Relaxed structures: HfNb2WN2

One point defect at a time was put into HfNb2WN2: Nb vacancy (site 1 of 2); Hf vacancy; W-on-Hf antisite. The perfect cell has 24 atoms. Its lattice was held, and the atoms relaxed.

A neutral Nb vacancy (site 1 of 2) in HfNb2WN2 (P4mm), 24-atom cell, relaxed in r2SCAN (VASP):
{"group": "I4mm", "cell": {"a": 6.234, "c": 16.483}, "sites": [["Hf", "2a", 0, 0, 0.059], ["Hf", "2a", 0, 0, 0.5789], ["Hf", "4b", 0, 0.5, 0.0777], ["N", "2a", 0, 0, 0.4418], ["N", "2a", 0, 0, 0.9311], ["N", "4b", 0, 0.5, 0.4399], ["N", "8c", 0.2489, 0.2489, 0.5599], ["Nb", "2a", 0, 0, 0.8058], ["Nb", "4b", 0, 0.5, 0.3084], ["Nb", "8c", 0.2294, 0.2294, 0.2037], ["W", "8c", 0.2356, 0.2356, 0.4178]]}

A neutral Nb vacancy (site 1 of 2) in HfNb2WN2 (P4mm), 24-atom cell, relaxed in PBEsol (VASP):
{"group": "I4mm", "cell": {"a": 6.234, "c": 16.069}, "sites": [["Hf", "2a", 0, 0, 0.0588], ["Hf", "2a", 0, 0, 0.5764], ["Hf", "4b", 0, 0.5, 0.0779], ["N", "2a", 0, 0, 0.4376], ["N", "2a", 0, 0, 0.929], ["N", "4b", 0, 0.5, 0.4392], ["N", "8c", 0.2486, 0.2486, 0.5617], ["Nb", "2a", 0, 0, 0.8025], ["Nb", "4b", 0, 0.5, 0.3063], ["Nb", "8c", 0.2294, 0.2294, 0.2044], ["W", "8c", 0.2382, 0.2382, 0.4197]]}

A neutral Hf vacancy in HfNb2WN2 (P4mm), 24-atom cell, relaxed in r2SCAN (VASP):
{"group": "I4mm", "cell": {"a": 6.234, "c": 16.483}, "sites": [["Hf", "2a", 0, 0, 0.0613], ["Hf", "4b", 0, 0.5, 0.064], ["N", "2a", 0, 0, 0.4332], ["N", "2a", 0, 0, 0.938], ["N", "4b", 0, 0.5, 0.4357], ["N", "8c", 0.2444, 0.2444, 0.0662], ["Nb", "2a", 0, 0, 0.3039], ["Nb", "2a", 0, 0, 0.8167], ["Nb", "4b", 0, 0.5, 0.3091], ["Nb", "8c", 0.2336, 0.2336, 0.694], ["W", "8c", 0.2407, 0.2407, 0.4285]]}

A neutral Hf vacancy in HfNb2WN2 (P4mm), 24-atom cell, relaxed in PBEsol (VASP):
{"group": "I4mm", "cell": {"a": 6.234, "c": 16.069}, "sites": [["Hf", "2a", 0, 0, 0.0646], ["Hf", "4b", 0, 0.5, 0.0651], ["N", "2a", 0, 0, 0.4324], ["N", "2a", 0, 0, 0.9375], ["N", "4b", 0, 0.5, 0.4338], ["N", "8c", 0.2478, 0.2478, 0.0658], ["Nb", "2a", 0, 0, 0.3001], ["Nb", "2a", 0, 0, 0.8148], ["Nb", "4b", 0, 0.5, 0.3056], ["Nb", "8c", 0.2358, 0.2358, 0.6948], ["W", "8c", 0.24, 0.24, 0.4311]]}

A neutral W-on-Hf antisite in HfNb2WN2 (P4mm), 24-atom cell, relaxed in r2SCAN (VASP):
{"group": "I4mm", "cell": {"a": 6.234, "c": 16.483}, "sites": [["Hf", "2a", 0, 0, 0.0737], ["Hf", "4b", 0, 0.5, 0.0702], ["N", "2a", 0, 0, 0.4474], ["N", "2a", 0, 0, 0.9372], ["N", "4b", 0, 0.5, 0.4376], ["N", "8c", 0.244, 0.244, 0.558], ["Nb", "2a", 0, 0, 0.3102], ["Nb", "2a", 0, 0, 0.8082], ["Nb", "4b", 0, 0.5, 0.3079], ["Nb", "8c", 0.2467, 0.2467, 0.1977], ["W", "2a", 0, 0, 0.5875], ["W", "8c", 0.2425, 0.2425, 0.4204]]}

A neutral W-on-Hf antisite in HfNb2WN2 (P4mm), 24-atom cell, relaxed in PBEsol (VASP):
{"group": "I4mm", "cell": {"a": 6.234, "c": 16.069}, "sites": [["Hf", "2a", 0, 0, 0.0736], ["Hf", "4b", 0, 0.5, 0.0708], ["N", "2a", 0, 0, 0.4462], ["N", "2a", 0, 0, 0.9364], ["N", "4b", 0, 0.5, 0.4362], ["N", "8c", 0.2429, 0.2429, 0.5593], ["Nb", "2a", 0, 0, 0.3081], ["Nb", "2a", 0, 0, 0.8061], ["Nb", "4b", 0, 0.5, 0.3053], ["Nb", "8c", 0.2476, 0.2476, 0.1984], ["W", "2a", 0, 0, 0.5873], ["W", "8c", 0.2448, 0.2448, 0.4217]]}
